Ag2BiSb (P-6m2)

This crystal was built from Pd2BiSb (P-6m2; itself made from BiPd by substitution) by replacing Pd by Ag.

Structure relaxed by PBE in the program Quantum ESPRESSO. Relaxed separately: the machine-learned potential SevenNet-0, r2SCAN (GPAW) and PBEsol (VASP).

Computing times, on virtual CPUs of a shared server
Method | k-points | One run
PBE (Quantum ESPRESSO) | 11×11×7 | 87 s on 4 CPUs
PBEsol (VASP) | 11×11×7 | not given
r2SCAN (GPAW) | 11×11×7 | not given
SevenNet-0 | n/a | under 1 s on 1 CPU
One run is the wall time to compute the 4-atom cell from scratch, at fixed geometry with those k-points, plus any analysis of its bands, orbitals and charges, which differs between methods.

The density of states is a broadened average over interpolated bands, and can be 20% or more from the value at the Fermi level itself. The Fermi velocity is from interpolated bands, which at times puts it 10 to 20% too low.

Formation energy (eV/atom): PBE gives 0.082, SevenNet-0 gives 0.107, PBEsol gives 0.067
Volume per atom (Å³): PBE gives 25.34, SevenNet-0 gives 25.36, r2SCAN gives 24.71, PBEsol gives 23.87
Density of states at E_F (states/eV per atom): PBE gives 0.44, r2SCAN gives 0.42, PBEsol gives 0.41
Mean Fermi velocity (10⁵ m/s): PBE gives 7.9, r2SCAN gives 8.2, PBEsol gives 8.3

It has no band gap in PBE.

At 0 K, SevenNet-0 finds it unstable against strain. In PBE it is unstable against its elements.

The crystal is hexagonal (P-6m2). Its primitive cell in POSCAR format:
Ag2BiSb
1.0
4.5392 0 0
-2.2696 3.9311 0
0 0 5.6794
Ag Sb Bi
2 1 1
Direct
0.6667 0.3333 0.2548
0.6667 0.3333 0.7452
0.3333 0.6667 0.5
0 0 0